Crystal record: Cd3Lu4Ga (P4/mmm)

This crystal was derived from Mg3Y4Ga (P4/mmm) by replacing Y by Lu, then replacing Mg by Cd.

Structure relaxed by r2SCAN in the program VASP. Also run on that structure: WC (GPAW). Relaxed separately: PBEsol (VASP) and the machine-learned potential PET-OMAD-S.

Computing times, on virtual CPUs of a shared AMD EPYC server
Method | k-points | One run
r2SCAN (VASP) | 11×11×3 | not given
PBEsol (VASP) | 11×11×3 | not given
WC (GPAW) | 11×11×3 | 2.5 min on 6 CPUs
PET-OMAD-S | n/a | under 1 s on 1 CPU
One run is the wall time to compute the 8-atom cell from scratch, at fixed geometry with those k-points, plus any analysis of its bands, orbitals and charges, which differs between methods.

Optical values are for the mean permittivity over polarisations, from direct transitions, broadened by 0.1 eV or more, and lack excitons, local fields and phonons. They have a k-mesh of their own (16×16×4), which can leave them a few per cent off. Free electrons have Gaussian fillings of 0.2 eV here, and an assumed damping of 0.1 eV. In tests on known metals, the reflectance of orange or red light was typically 5 points off, but up to 30 in coloured ones such as copper and gold. In tests on known crystals, the index and extinction at 193 nm were typically 0.1 off, and at times 0.6. The density of states is a broadened average over interpolated bands, and can be 20% or more from the value at the Fermi level itself.

Property | Method and value
Formation energy (eV/atom) | r2SCAN gives −0.404, PBEsol gives −0.368, PET-OMAD-S gives −0.407
Volume per atom (Å³) | r2SCAN gives 23.43, PBEsol gives 22.71, PET-OMAD-S gives 22.75
Reflectance at 589 nm (%) | r2SCAN gives 58.6, PBEsol gives 57.6
Refractive index at 589 nm | r2SCAN gives 2.76, PBEsol gives 2.57
Extinction coefficient at 193 nm | r2SCAN gives 1.68, PBEsol gives 2.00
Bulk modulus (GPa) | PET-OMAD-S gives 69
Density of states at E_F (states/eV per atom) | r2SCAN gives 0.58, PBEsol gives 0.71, WC gives 0.69

It has no band gap in r2SCAN, and the states at the Fermi level are mainly Lu d.

At 0 K, PET-OMAD-S finds no imaginary vibration in a supercell of 32 atoms.

The crystal is tetragonal (P4/mmm). Its primitive cell in POSCAR format:
Cd3Lu4Ga
1.0
-3.6 0 0
0 -3.6 0
0 0 14.4639
Cd Ga Lu
3 1 4
Direct
0.5 0.5 0
0.5 0.5 0.2555
0.5 0.5 0.7445
0.5 0.5 0.5
0 0 0.1278
0 0 0.8722
0 0 0.3848
0 0 0.6152